Relaxed structures from a DFT study of P on Ga's site in Ga2O3 (R-3c)

They can include metastable forms and reference structures, such as a clean host or a free molecule. Learned potentials proposed many of the starting structures, and made any amorphous part.

A periodic cell (Ga31O48P, charge +2), relaxed in r2SCAN:
80
Lattice="-4.9855 -8.6352 0 -9.971 0 0 -4.9855 -2.8784 -8.9624" pbc="T T T"
Ga -9.986 -8.675 -8.657
Ga -14.954 -8.637 -8.668
Ga -12.485 -4.284 -8.656
Ga -7.433 -4.315 -8.657
O -13.926 -10.098 -7.868
O -16.732 -8.795 -7.866
O -11.724 -8.788 -7.85
O -14.204 -7.014 -7.867
O -6.464 -5.764 -7.851
O -9.23 -7.097 -7.844
O -11.498 -5.729 -7.845
O -9.177 -4.446 -7.844
O -11.717 -2.719 -7.849
O -9.184 -10.268 -7.685
O -14.266 -4.179 -7.686
O -6.456 -2.82 -7.685
Ga -12.457 -7.187 -7.028
Ga -7.487 -7.198 -7.028
Ga -9.962 -2.888 -7.027
P -4.983 -2.881 -6.871
Ga -17.429 -10.08 -6.434
Ga -12.47 -10.058 -6.435
Ga -14.965 -5.774 -6.434
Ga -9.968 -5.759 -6.43
O -10.667 -10.314 -5.676
O -5.678 -4.089 -5.676
O -13.562 -2.878 -5.673
O -15.704 -10.209 -5.618
O -13.22 -8.503 -5.617
O -8.233 -8.528 -5.625
O -15.939 -7.202 -5.616
O -10.947 -7.214 -5.617
O -13.233 -5.881 -5.625
O -8.218 -5.879 -5.618
O -10.74 -4.185 -5.617
O -8.441 -2.87 -5.624
Ga -14.954 -8.637 -4.772
Ga -9.942 -8.627 -4.781
Ga -12.465 -4.348 -4.78
Ga -7.498 -4.3 -4.779
Ga -12.46 -7.213 -4.195
Ga -7.462 -7.189 -4.197
Ga -9.982 -2.871 -4.196
Ga -4.983 -2.879 -4.055
O -11.457 -8.662 -3.407
O -6.496 -8.635 -3.359
O -14.195 -7.326 -3.358
O -9.188 -7.331 -3.363
O -11.722 -5.644 -3.361
O -6.71 -5.593 -3.406
O -8.995 -4.295 -3.363
O -4.008 -4.343 -3.365
O -11.738 -3.015 -3.406
O -6.737 -2.99 -3.364
O -9.216 -1.31 -3.358
O -4.205 -1.302 -3.364
Ga -9.968 -5.758 -2.571
Ga -5.007 -5.776 -2.528
Ga -2.465 -1.454 -2.529
Ga -7.482 -1.41 -2.529
Ga -9.93 -8.651 -1.945
Ga -14.954 -8.637 -1.95
Ga -12.494 -4.346 -1.945
Ga -7.483 -4.277 -1.946
O -13.217 -8.75 -1.111
O -8.178 -8.765 -1.069
O -10.672 -7.08 -1.139
O -5.755 -7.079 -1.111
O -13.466 -5.807 -1.068
O -8.474 -5.707 -1.138
O -10.76 -4.491 -1.139
O -5.749 -4.45 -1.132
O -3.243 -2.761 -1.13
O -8.262 -2.706 -1.068
O -10.935 -1.45 -1.111
O -5.959 -1.433 -1.131
Ga -12.382 -7.212 -0.364
Ga -7.503 -7.122 -0.365
Ga -10.021 -2.941 -0.366
Ga -4.983 -2.881 -0.296

A periodic cell (Ga31O48P), relaxed in r2SCAN:
80
Lattice="-4.9855 -8.6352 0 -9.971 0 0 -4.9855 -2.8784 -8.9624" pbc="T T T"
Ga -10 -8.621 -8.722
Ga -7.476 -4.352 -8.722
Ga -12.433 -4.3 -8.727
Ga -14.955 -8.637 -8.639
O -9.105 -10.212 -7.966
O -14.258 -4.268 -7.966
O -6.544 -2.78 -7.967
O -11.491 -5.735 -7.851
O -13.921 -10.084 -7.832
O -16.723 -8.806 -7.832
O -11.707 -8.768 -7.836
O -9.226 -7.086 -7.849
O -14.219 -7.014 -7.83
O -6.488 -5.755 -7.837
O -9.189 -4.449 -7.849
O -11.711 -2.745 -7.838
P -4.984 -2.88 -7.282
Ga -12.468 -7.169 -7.011
Ga -7.493 -7.215 -7.012
Ga -9.945 -2.889 -7.012
Ga -17.423 -10.117 -6.368
Ga -12.442 -10.032 -6.367
Ga -15.001 -5.764 -6.363
Ga -9.967 -5.76 -6.428
O -15.659 -10.215 -5.61
O -13.238 -8.459 -5.608
O -8.261 -8.537 -5.63
O -15.966 -7.24 -5.606
O -10.967 -7.167 -5.597
O -8.246 -5.921 -5.598
O -13.226 -5.849 -5.628
O -10.691 -4.193 -5.598
O -8.419 -2.892 -5.628
O -10.859 -10.086 -5.403
O -5.776 -4.366 -5.402
O -13.271 -2.823 -5.399
Ga -14.954 -8.639 -4.776
Ga -9.98 -8.601 -4.741
Ga -12.424 -4.324 -4.737
Ga -7.5 -4.348 -4.739
Ga -4.983 -2.879 -4.341
Ga -12.474 -7.181 -4.186
Ga -7.476 -7.214 -4.186
Ga -9.952 -2.875 -4.189
O -6.496 -8.66 -3.379
O -14.215 -7.312 -3.377
O -9.206 -7.321 -3.355
O -11.702 -5.631 -3.353
O -8.994 -4.318 -3.356
O -9.194 -1.299 -3.378
O -11.492 -8.563 -3.296
O -6.776 -5.672 -3.292
O -3.993 -4.308 -3.33
O -11.634 -3.033 -3.291
O -6.717 -3.021 -3.332
O -4.241 -1.307 -3.331
Ga -5.005 -5.737 -2.579
Ga -2.498 -1.472 -2.58
Ga -7.448 -1.429 -2.584
Ga -9.966 -5.759 -2.523
Ga -9.951 -8.654 -1.95
Ga -14.956 -8.638 -1.967
Ga -12.482 -4.329 -1.947
Ga -7.474 -4.294 -1.948
O -13.201 -8.757 -1.157
O -5.759 -7.063 -1.153
O -10.948 -1.461 -1.151
O -8.218 -8.766 -1.112
O -10.686 -7.076 -1.099
O -13.447 -5.773 -1.107
O -8.472 -5.723 -1.095
O -10.746 -4.483 -1.097
O -5.744 -4.448 -1.112
O -3.247 -2.759 -1.11
O -8.244 -2.739 -1.108
O -5.959 -1.44 -1.113
Ga -12.427 -7.201 -0.336
Ga -7.492 -7.17 -0.334
Ga -9.989 -2.91 -0.334
Ga -4.984 -2.881 -0.302

A periodic cell (Ga31O48P, charge +1, atomic moments summing to 0.8 μB), relaxed in r2SCAN:
80
Lattice="-4.9855 -8.6352 0 -9.971 0 0 -4.9855 -2.8784 -8.9624" pbc="T T T"
Ga -10.015 -8.621 -8.714
Ga -7.466 -4.359 -8.713
Ga -12.429 -4.289 -8.717
Ga -14.955 -8.637 -8.645
O -9.233 -7.091 -7.851
O -11.494 -5.73 -7.854
O -9.181 -4.452 -7.852
O -9.172 -10.241 -7.842
O -13.909 -10.087 -7.841
O -16.73 -8.813 -7.84
O -11.725 -8.771 -7.847
O -14.224 -7.003 -7.838
O -6.478 -5.768 -7.848
O -14.249 -4.199 -7.842
O -6.481 -2.821 -7.84
O -11.706 -2.728 -7.847
P -4.983 -2.876 -7.249
Ga -12.47 -7.162 -7.012
Ga -7.5 -7.218 -7.013
Ga -9.938 -2.895 -7.013
Ga -17.403 -10.108 -6.364
Ga -12.453 -10.022 -6.364
Ga -15.003 -5.775 -6.362
Ga -9.968 -5.761 -6.428
O -15.657 -10.214 -5.605
O -13.24 -8.463 -5.603
O -8.252 -8.539 -5.628
O -15.963 -7.24 -5.602
O -10.968 -7.177 -5.607
O -13.233 -5.858 -5.627
O -8.239 -5.916 -5.608
O -10.699 -4.19 -5.607
O -8.421 -2.882 -5.627
O -10.785 -10.141 -5.519
O -5.764 -4.278 -5.513
O -13.349 -2.857 -5.508
Ga -14.954 -8.639 -4.755
Ga -9.979 -8.617 -4.764
Ga -12.438 -4.321 -4.759
Ga -7.487 -4.338 -4.763
Ga -4.979 -2.878 -4.271
Ga -12.473 -7.186 -4.188
Ga -7.476 -7.211 -4.188
Ga -9.956 -2.876 -4.19
O -6.494 -8.654 -3.361
O -14.212 -7.316 -3.359
O -9.202 -7.329 -3.356
O -11.714 -5.631 -3.354
O -8.988 -4.31 -3.357
O -9.2 -1.301 -3.359
O -11.481 -8.595 -3.341
O -6.756 -5.647 -3.336
O -4.002 -4.318 -3.34
O -11.666 -3.027 -3.333
O -6.717 -3.008 -3.341
O -4.228 -1.308 -3.338
Ga -5.013 -5.747 -2.564
Ga -2.484 -1.471 -2.561
Ga -7.451 -1.42 -2.567
Ga -9.967 -5.76 -2.544
Ga -9.934 -8.657 -1.956
Ga -14.954 -8.638 -1.953
Ga -12.497 -4.342 -1.954
Ga -7.481 -4.278 -1.956
O -8.19 -8.764 -1.082
O -13.2 -8.746 -1.13
O -10.67 -7.079 -1.116
O -5.769 -7.069 -1.127
O -13.461 -5.797 -1.077
O -8.48 -5.704 -1.115
O -10.76 -4.497 -1.115
O -5.75 -4.448 -1.123
O -3.245 -2.763 -1.12
O -8.258 -2.718 -1.081
O -10.938 -1.466 -1.123
O -5.957 -1.435 -1.123
Ga -12.388 -7.202 -0.346
Ga -7.511 -7.132 -0.348
Ga -10.008 -2.943 -0.346
Ga -4.985 -2.882 -0.305

A periodic cell (Ga31O48P), relaxed in r2SCAN:
80
Lattice="-4.9855 -8.6352 0 -9.971 0 0 -4.9855 -2.8784 -8.9624" pbc="T T T"
Ga -10.003 -8.575 -8.712
Ga -12.45 -4.302 -8.686
Ga -7.458 -4.328 -8.708
Ga -14.957 -8.622 -8.634
O -14.208 -4.452 -7.957
O -9.162 -10.148 -7.891
O -6.554 -2.718 -7.904
O -13.927 -10.072 -7.824
O -16.727 -8.795 -7.821
O -11.718 -8.738 -7.841
O -14.208 -7.053 -7.821
O -9.212 -7.059 -7.834
O -11.469 -5.73 -7.836
O -6.502 -5.738 -7.827
O -9.176 -4.421 -7.838
O -11.729 -2.722 -7.816
P -5.031 -2.765 -7.199
Ga -12.47 -7.156 -7.003
Ga -7.476 -7.189 -6.997
Ga -9.95 -2.873 -7.001
Ga -12.476 -10.002 -6.366
Ga -14.966 -5.697 -6.408
Ga -9.963 -5.748 -6.417
Ga -17.405 -10.095 -6.343
O -15.647 -10.19 -5.592
O -8.248 -8.517 -5.611
O -13.232 -8.45 -5.582
O -15.946 -7.196 -5.601
O -10.955 -7.165 -5.586
O -8.244 -5.9 -5.582
O -13.208 -5.846 -5.606
O -10.686 -4.172 -5.591
O -8.416 -2.867 -5.612
O -10.792 -10.103 -5.534
O -5.762 -4.332 -5.394
O -13.27 -2.802 -5.374
Ga -14.954 -8.601 -4.757
Ga -9.973 -8.599 -4.74
Ga -12.412 -4.312 -4.73
Ga -7.488 -4.329 -4.739
Ga -4.961 -2.886 -4.287
Ga -12.463 -7.168 -4.175
Ga -7.472 -7.189 -4.18
Ga -9.94 -2.849 -4.171
O -6.493 -8.634 -3.365
O -14.2 -7.298 -3.354
O -8.98 -4.302 -3.358
O -9.191 -1.276 -3.353
O -11.483 -8.583 -3.319
O -9.201 -7.31 -3.343
O -6.759 -5.651 -3.281
O -11.689 -5.619 -3.338
O -3.975 -4.303 -3.311
O -11.625 -3.014 -3.278
O -6.694 -2.989 -3.341
O -4.24 -1.29 -3.326
Ga -4.99 -5.729 -2.557
Ga -2.485 -1.45 -2.56
Ga -9.954 -5.739 -2.519
Ga -7.448 -1.426 -2.545
Ga -7.457 -4.289 -1.951
Ga -14.952 -8.617 -1.948
Ga -9.942 -8.635 -1.94
Ga -12.467 -4.309 -1.927
O -13.208 -8.736 -1.119
O -8.204 -8.745 -1.091
O -10.685 -7.062 -1.093
O -5.752 -7.042 -1.134
O -13.437 -5.761 -1.084
O -8.47 -5.711 -1.105
O -10.733 -4.458 -1.086
O -5.727 -4.422 -1.108
O -8.217 -2.739 -1.143
O -3.245 -2.735 -1.107
O -10.947 -1.431 -1.128
O -5.955 -1.409 -1.091
Ga -12.416 -7.187 -0.318
Ga -7.491 -7.134 -0.329
Ga -9.952 -2.881 -0.313
Ga -4.976 -2.849 -0.281

A periodic cell (Ga75O114P, charge +2), relaxed in r2SCAN:
190
Lattice="7.4783 10.0743 4.4812 12.4638 -1.4392 -4.4812 -4.9855 11.5135 -4.4812" pbc="T T T"
O 8.168 8.784 -7.674
O 6.014 10.125 -7.674
O 8.254 11.319 -7.674
P 7.479 10.075 -6.86
Ga 7.472 7.188 -6.435
Ga 4.981 11.524 -6.435
Ga 9.982 11.513 -6.435
O 6.788 8.864 -5.67
O 8.872 10.082 -5.668
O 6.777 11.277 -5.67
O 9.208 4.467 -5.611
O 6.502 5.773 -5.602
O 11.476 5.759 -5.595
O 4.253 7.087 -5.609
O 9.195 7.086 -5.612
O 1.743 8.771 -5.595
O 11.679 8.775 -5.609
O 4.032 10.083 -5.611
O 1.758 11.381 -5.611
O 11.693 11.379 -5.602
O 4.241 13.072 -5.602
O 9.209 13.056 -5.611
O 6.504 14.362 -5.608
O 11.47 14.376 -5.611
O 9.218 15.694 -5.595
Ga 7.476 4.318 -4.773
Ga 12.459 4.304 -4.773
Ga -0.009 8.648 -4.773
Ga 9.965 8.612 -4.768
Ga 4.969 8.653 -4.768
Ga 2.495 12.956 -4.773
Ga 7.503 12.96 -4.768
Ga 12.465 12.95 -4.774
Ga 9.987 17.273 -4.772
Ga 12.451 1.4 -4.174
Ga 9.972 5.748 -4.18
Ga 4.986 5.765 -4.183
Ga -2.52 10.107 -4.174
Ga 2.485 10.08 -4.179
Ga 12.458 10.071 -4.183
Ga 4.993 14.389 -4.183
Ga 9.98 14.398 -4.18
Ga 12.506 18.719 -4.174
Ga 7.479 10.075 -4.058
O 8.52 -0.037 -3.38
O 10.717 1.276 -3.361
O 8.24 3.001 -3.36
O 13.207 2.962 -3.351
O 5.969 4.326 -3.359
O 10.954 4.306 -3.358
O 3.252 5.634 -3.357
O 8.238 5.624 -3.358
O 13.217 5.611 -3.352
O 0.743 7.339 -3.352
O 10.722 7.325 -3.36
O 5.763 7.356 -3.395
O 3.475 8.641 -3.36
O 8.458 8.624 -3.37
O 13.439 8.635 -3.357
O -1.546 8.671 -3.351
O 10.692 9.948 -3.395
O 0.745 9.95 -3.358
O 5.734 9.953 -3.37
O 3.244 11.643 -3.358
O 8.246 11.649 -3.37
O 13.213 11.642 -3.359
O -1.76 11.671 -3.361
O 5.982 12.921 -3.396
O 0.972 12.953 -3.36
O 10.954 12.958 -3.359
O -1.798 14.23 -3.38
O 3.255 14.258 -3.359
O 8.24 14.259 -3.36
O 13.226 14.271 -3.36
O 5.746 15.957 -3.357
O 10.737 15.97 -3.358
O 15.715 16.033 -3.38
O 8.477 17.276 -3.352
O 13.48 17.278 -3.361
O 10.776 18.593 -3.351
Ga 4.997 2.881 -2.539
Ga 9.971 2.877 -2.533
Ga 14.942 2.878 -2.534
Ga -2.486 7.211 -2.533
Ga 2.486 7.197 -2.53
Ga 7.48 7.182 -2.524
Ga 12.468 7.191 -2.53
Ga 0 11.516 -2.533
Ga 4.973 11.521 -2.524
Ga 9.984 11.523 -2.524
Ga 14.95 11.523 -2.539
Ga 2.49 15.821 -2.539
Ga 7.483 15.838 -2.53
Ga 12.466 15.832 -2.533
Ga 9.98 20.137 -2.533
Ga 5.007 -0.013 -1.958
Ga 17.451 12.978 -1.958
Ga -0.022 17.26 -1.958
Ga 2.486 4.309 -1.93
Ga 7.484 4.315 -1.941
Ga 12.463 4.312 -1.937
Ga -0.004 8.64 -1.937
Ga 4.981 8.633 -1.935
Ga 9.977 8.632 -1.935
Ga 14.969 8.634 -1.93
Ga 2.488 12.95 -1.941
Ga 7.479 12.959 -1.935
Ga 12.464 12.959 -1.941
Ga 4.982 17.282 -1.93
Ga 9.978 17.272 -1.937
O 4.268 1.561 -1.13
O 1.498 2.835 -1.063
O 6.505 2.881 -1.117
O -0.764 4.17 -1.113
O 4.221 4.175 -1.108
O 9.222 4.183 -1.115
O 1.731 5.876 -1.112
O 6.721 5.888 -1.121
O 11.711 5.884 -1.109
O 16.713 5.888 -1.113
O 4.002 7.195 -1.118
O 8.991 7.196 -1.113
O 13.989 7.196 -1.112
O 1.734 8.505 -1.109
O 6.725 8.509 -1.124
O 11.712 8.504 -1.118
O 16.74 8.515 -1.064
O 4.229 10.205 -1.113
O 9.212 10.204 -1.124
O 14.217 10.203 -1.108
O 1.505 11.511 -1.115
O 6.5 11.511 -1.123
O 11.484 11.512 -1.121
O 16.457 11.551 -1.13
O 4.232 12.824 -1.121
O 9.217 12.823 -1.113
O 14.196 12.828 -1.118
O 1.735 14.515 -1.118
O 6.723 14.526 -1.118
O 11.71 14.529 -1.115
O 3.998 15.846 -1.108
O 8.992 15.835 -1.109
O 1.711 17.111 -1.13
O 6.717 17.152 -1.112
O 4.199 18.874 -1.064
O 6.487 20.166 -1.113
Ga 2.566 1.424 -0.356
Ga 17.428 10.146 -0.356
Ga 2.443 18.654 -0.356
Ga 4.982 5.752 -0.297
Ga 9.972 5.754 -0.283
Ga 2.49 10.076 -0.284
Ga 7.479 10.075 -0.287
Ga 12.471 10.074 -0.297
Ga 4.984 14.399 -0.297
Ga 9.974 14.394 -0.283
Ga 4.982 2.879 0.299
Ga 2.487 7.196 0.303
Ga 7.479 7.196 0.301
Ga 12.468 7.191 0.303
Ga 4.985 11.514 0.301
Ga 9.972 11.515 0.301
Ga 14.96 11.51 0.299
Ga 2.495 15.836 0.299
Ga 7.482 15.838 0.303
O 5.731 4.44 1.119
O 3.465 5.748 1.121
O 8.459 5.764 1.142
O 5.744 7.064 1.125
O 10.725 7.067 1.143
O 3.251 8.768 1.143
O 8.235 8.767 1.138
O 13.233 8.763 1.121
O 5.968 10.074 1.138
O 10.955 10.078 1.125
O 3.256 11.382 1.142
O 8.234 11.384 1.138
O 13.234 11.379 1.119
O 5.738 13.084 1.125
O 10.722 13.079 1.142
O 3.472 14.407 1.119
O 8.461 14.39 1.143
O 5.739 15.715 1.121
Ga 4.992 8.627 1.948
Ga 9.977 8.645 1.948
Ga 7.468 12.954 1.948
Ga 7.479 10.075 2.538
O 6.515 8.635 3.386
O 9.208 9.959 3.385
O 6.714 11.629 3.385

A periodic cell (Ga75O114P), relaxed in r2SCAN:
190
Lattice="7.4783 10.0743 4.4812 12.4638 -1.4392 -4.4812 -4.9855 11.5135 -4.4812" pbc="T T T"
O 8.176 8.7 -7.993
O 5.935 10.162 -7.992
O 8.327 11.369 -7.991
P 7.48 10.075 -7.303
Ga 7.434 7.19 -6.367
Ga 9.998 11.479 -6.369
Ga 5.004 11.555 -6.369
O 9.203 4.466 -5.619
O 6.48 5.721 -5.606
O 11.474 5.771 -5.616
O 4.218 7.047 -5.601
O 9.21 7.101 -5.639
O 1.754 8.768 -5.616
O 11.732 8.765 -5.601
O 4.038 10.063 -5.639
O 1.759 11.387 -5.619
O 11.749 11.387 -5.606
O 4.208 13.117 -5.606
O 9.189 13.062 -5.64
O 6.488 14.414 -5.601
O 11.475 14.374 -5.619
O 9.209 15.688 -5.616
O 6.693 8.606 -5.425
O 9.144 10.128 -5.425
O 6.599 11.492 -5.422
Ga 7.475 4.304 -4.777
Ga 12.452 4.331 -4.787
Ga 0.018 8.641 -4.787
Ga 2.483 12.964 -4.777
Ga 12.479 12.958 -4.777
Ga 9.968 17.255 -4.787
Ga 4.969 8.611 -4.737
Ga 10.003 8.634 -4.737
Ga 7.466 12.982 -4.737
Ga 12.431 1.462 -4.252
Ga -2.456 10.095 -4.255
Ga 7.479 10.076 -4.337
Ga 12.464 18.671 -4.253
Ga 4.977 5.74 -4.183
Ga 9.959 5.759 -4.202
Ga 2.501 10.087 -4.202
Ga 12.485 10.077 -4.184
Ga 4.975 14.41 -4.184
Ga 9.978 14.382 -4.203
O 8.526 -0.021 -3.373
O 10.732 1.292 -3.365
O 8.241 3.005 -3.369
O 13.203 2.987 -3.379
O 5.966 4.306 -3.363
O 10.945 4.318 -3.378
O 3.237 5.622 -3.361
O 8.226 5.634 -3.377
O 13.218 5.619 -3.368
O 0.75 7.334 -3.368
O 10.734 7.312 -3.371
O 3.458 8.639 -3.37
O 13.458 8.629 -3.362
O -1.522 8.664 -3.379
O 0.761 9.953 -3.379
O -1.754 11.651 -3.365
O 3.259 11.65 -3.377
O 13.233 11.651 -3.363
O 10.953 12.943 -3.378
O 0.975 12.951 -3.369
O -1.787 14.218 -3.373
O 3.239 14.271 -3.363
O 8.246 14.277 -3.371
O 13.222 14.271 -3.369
O 5.743 15.976 -3.362
O 10.732 15.955 -3.379
O 15.699 16.031 -3.372
O 8.469 17.274 -3.368
O 13.461 17.284 -3.365
O 10.757 18.577 -3.379
O 5.699 7.276 -3.297
O 8.473 8.649 -3.341
O 5.747 9.928 -3.341
O 10.795 9.934 -3.297
O 8.218 11.65 -3.341
O 5.944 13.018 -3.296
Ga 7.473 7.218 -2.56
Ga 5.007 11.51 -2.56
Ga 9.957 11.499 -2.56
Ga 4.991 2.872 -2.542
Ga 9.974 2.884 -2.534
Ga 14.934 2.855 -2.547
Ga -2.502 7.23 -2.547
Ga 2.49 7.198 -2.538
Ga 12.467 7.194 -2.538
Ga 0.004 11.511 -2.535
Ga 14.962 11.523 -2.543
Ga 2.485 15.833 -2.543
Ga 7.481 15.836 -2.538
Ga 12.459 15.832 -2.535
Ga 10.006 20.142 -2.547
Ga 5.012 -0.007 -1.975
Ga 2.488 4.32 -1.954
Ga 7.477 4.323 -1.95
Ga 12.455 4.319 -1.955
Ga 0.006 8.644 -1.956
Ga 14.96 8.631 -1.955
Ga 12.462 12.949 -1.95
Ga 17.445 12.98 -1.975
Ga -0.019 17.254 -1.975
Ga 4.99 17.276 -1.955
Ga 9.976 17.263 -1.955
Ga 4.992 8.639 -1.943
Ga 9.967 8.64 -1.943
Ga 7.478 12.948 -1.943
Ga 2.499 12.955 -1.95
O 4.25 1.559 -1.135
O 1.503 2.876 -1.131
O 6.492 2.883 -1.124
O -0.766 4.203 -1.143
O 4.218 4.177 -1.118
O 9.211 4.203 -1.127
O 1.724 5.885 -1.129
O 6.726 5.879 -1.12
O 11.712 5.888 -1.126
O 16.687 5.872 -1.143
O 3.991 7.198 -1.117
O 8.995 7.193 -1.124
O 13.986 7.187 -1.129
O 1.736 8.504 -1.126
O 6.724 8.498 -1.115
O 11.715 8.494 -1.117
O 16.703 8.5 -1.131
O 4.225 10.204 -1.124
O 9.223 10.21 -1.114
O 14.218 10.201 -1.118
O 1.528 11.512 -1.126
O 6.491 11.519 -1.114
O 11.49 11.521 -1.12
O 16.47 11.537 -1.134
O 4.222 12.827 -1.12
O 9.217 12.829 -1.124
O 14.202 12.816 -1.125
O 1.744 14.527 -1.125
O 6.731 14.535 -1.117
O 11.698 14.511 -1.127
O 4.001 15.85 -1.118
O 8.99 15.835 -1.126
O 1.718 17.131 -1.135
O 6.728 17.155 -1.129
O 4.232 18.851 -1.131
O 6.516 20.152 -1.144
Ga 2.517 1.439 -0.347
Ga 4.983 5.752 -0.317
Ga 9.974 5.764 -0.301
Ga 2.498 10.071 -0.302
Ga 7.479 10.076 -0.326
Ga 12.472 10.076 -0.317
Ga 17.441 10.096 -0.347
Ga 4.983 14.399 -0.317
Ga 9.966 14.392 -0.301
Ga 2.48 18.691 -0.347
Ga 4.97 2.872 0.294
Ga 2.491 7.188 0.288
Ga 7.478 7.19 0.275
Ga 12.474 7.2 0.288
Ga 4.981 11.519 0.275
Ga 9.978 11.518 0.275
Ga 14.973 11.504 0.293
Ga 7.472 15.839 0.287
Ga 2.495 15.851 0.294
O 5.728 4.436 1.114
O 3.458 5.734 1.108
O 8.456 5.761 1.123
O 5.735 7.049 1.1
O 10.735 7.072 1.112
O 3.25 8.758 1.112
O 8.238 8.764 1.098
O 13.25 8.764 1.108
O 5.964 10.075 1.098
O 10.973 10.079 1.099
O 3.254 11.388 1.123
O 8.236 11.389 1.098
O 13.24 11.379 1.114
O 5.73 13.1 1.1
O 10.728 13.079 1.123
O 3.471 14.413 1.114
O 8.453 14.397 1.112
O 5.73 15.729 1.108
Ga 4.99 8.627 1.902
Ga 9.979 8.645 1.902
Ga 7.469 12.956 1.903
Ga 7.48 10.075 2.488
O 6.498 8.611 3.298
O 9.239 9.958 3.297
O 6.703 11.658 3.298

A periodic cell (Ga31O48P), relaxed in r2SCAN:
80
Lattice="-4.9855 -8.6352 0 -9.971 0 0 -4.9855 -2.8784 -8.9624" pbc="T T T"
Ga -9.96 -8.675 -8.66
Ga -14.94 -8.618 -8.66
Ga -12.369 -4.31 -8.714
Ga -7.509 -4.327 -8.654
O -8.821 -10.022 -7.907
O -11.653 -2.747 -7.864
O -6.971 -2.731 -7.904
O -14.028 -10.02 -7.816
O -11.671 -8.779 -7.81
O -16.648 -8.7 -7.844
O -9.216 -7.08 -7.847
O -14.192 -7.011 -7.834
O -11.489 -5.778 -7.845
O -6.451 -5.74 -7.832
O -9.247 -4.477 -7.839
O -14.086 -4.344 -7.73
Ga -12.442 -7.225 -7.002
Ga -7.489 -7.181 -7.019
P -4.738 -3.068 -6.955
Ga -9.937 -2.868 -7.019
Ga -17.395 -10.02 -6.49
Ga -12.385 -10.131 -6.438
Ga -14.966 -5.864 -6.371
Ga -9.979 -5.752 -6.431
O -13.45 -2.909 -5.717
O -15.721 -10.22 -5.592
O -13.211 -8.524 -5.601
O -8.234 -8.517 -5.602
O -15.949 -7.247 -5.576
O -10.95 -7.184 -5.591
O -13.223 -5.903 -5.593
O -8.225 -5.896 -5.617
O -5.695 -4.265 -5.568
O -10.744 -4.197 -5.595
O -8.462 -2.902 -5.584
O -10.817 -10.156 -5.379
Ga -14.937 -8.673 -4.763
Ga -9.969 -8.613 -4.759
Ga -12.462 -4.35 -4.758
Ga -7.487 -4.342 -4.758
Ga -12.471 -7.212 -4.182
Ga -7.467 -7.221 -4.18
Ga -9.976 -2.899 -4.194
Ga -5.052 -2.839 -4.154
O -14.204 -7.331 -3.357
O -9.215 -7.323 -3.38
O -11.72 -5.626 -3.366
O -6.731 -5.642 -3.359
O -4.021 -4.285 -3.389
O -11.724 -3.001 -3.372
O -9.224 -1.325 -3.356
O -4.217 -1.323 -3.359
O -6.486 -8.65 -3.349
O -11.497 -8.601 -3.29
O -9.003 -4.334 -3.349
O -6.763 -3.042 -3.319
Ga -9.979 -5.775 -2.535
Ga -4.987 -5.753 -2.535
Ga -7.492 -1.435 -2.546
Ga -2.498 -1.43 -2.524
Ga -9.984 -8.645 -1.953
Ga -12.473 -4.311 -1.964
Ga -14.958 -8.634 -1.931
Ga -7.491 -4.325 -1.923
O -8.263 -8.78 -1.179
O -13.445 -5.745 -1.164
O -13.211 -8.786 -1.115
O -10.719 -7.06 -1.132
O -5.739 -7.075 -1.106
O -8.458 -5.761 -1.097
O -10.733 -4.461 -1.141
O -5.744 -4.464 -1.123
O -3.235 -2.761 -1.101
O -8.256 -2.744 -1.079
O -5.955 -1.478 -1.137
O -10.935 -1.444 -1.093
Ga -12.444 -7.18 -0.335
Ga -7.501 -7.236 -0.276
Ga -10.002 -2.919 -0.326
Ga -4.975 -2.917 -0.289

A periodic cell (Ga31O48P, charge +1, net moment 1 μB), relaxed in HSE06:
80
Lattice="-4.9855 -8.6352 0 -9.971 0 0 -4.9855 -2.8784 -8.9624" pbc="T T T"
Ga -10.011 -8.623 -8.713
Ga -7.465 -4.363 -8.712
Ga -12.429 -4.288 -8.713
Ga -14.954 -8.637 -8.64
O -9.173 -10.248 -7.846
O -13.911 -10.087 -7.838
O -16.729 -8.811 -7.836
O -11.72 -8.776 -7.842
O -9.231 -7.092 -7.848
O -14.22 -7.006 -7.837
O -6.476 -5.766 -7.841
O -11.494 -5.73 -7.85
O -9.179 -4.448 -7.849
O -14.255 -4.198 -7.846
O -6.477 -2.822 -7.845
O -11.708 -2.729 -7.842
P -4.982 -2.878 -7.248
Ga -12.466 -7.168 -7.015
Ga -7.499 -7.215 -7.014
Ga -9.941 -2.891 -7.014
Ga -17.404 -10.113 -6.357
Ga -12.451 -10.022 -6.358
Ga -15.008 -5.779 -6.355
Ga -9.968 -5.759 -6.423
O -15.661 -10.211 -5.602
O -13.239 -8.466 -5.602
O -8.252 -8.542 -5.629
O -15.963 -7.24 -5.598
O -10.964 -7.179 -5.605
O -13.235 -5.857 -5.629
O -8.24 -5.912 -5.606
O -10.701 -4.188 -5.606
O -8.418 -2.882 -5.627
O -10.78 -10.148 -5.518
O -5.763 -4.27 -5.514
O -13.361 -2.862 -5.514
Ga -14.953 -8.638 -4.757
Ga -9.978 -8.618 -4.764
Ga -12.438 -4.32 -4.763
Ga -7.488 -4.339 -4.763
Ga -4.982 -2.88 -4.277
Ga -12.47 -7.188 -4.186
Ga -7.479 -7.209 -4.185
Ga -9.956 -2.876 -4.186
O -6.497 -8.652 -3.361
O -14.208 -7.314 -3.361
O -9.201 -7.327 -3.355
O -11.713 -5.635 -3.355
O -8.991 -4.31 -3.355
O -9.198 -1.304 -3.361
O -11.483 -8.598 -3.336
O -6.752 -5.65 -3.332
O -4.001 -4.321 -3.34
O -11.668 -3.024 -3.334
O -6.72 -3.007 -3.34
O -4.226 -1.31 -3.339
Ga -5.009 -5.747 -2.567
Ga -2.486 -1.47 -2.567
Ga -7.452 -1.423 -2.569
Ga -9.969 -5.759 -2.542
Ga -9.933 -8.657 -1.954
Ga -14.953 -8.637 -1.951
Ga -12.495 -4.341 -1.952
Ga -7.477 -4.278 -1.953
O -8.194 -8.763 -1.078
O -13.204 -8.747 -1.129
O -10.668 -7.081 -1.111
O -5.767 -7.071 -1.127
O -13.454 -5.794 -1.074
O -8.477 -5.703 -1.111
O -10.762 -4.497 -1.11
O -5.748 -4.446 -1.119
O -3.246 -2.764 -1.119
O -8.257 -2.723 -1.076
O -10.935 -1.462 -1.126
O -5.955 -1.435 -1.117
Ga -7.509 -7.133 -0.351
Ga -12.389 -7.204 -0.35
Ga -10.011 -2.942 -0.35
Ga -4.983 -2.88 -0.301
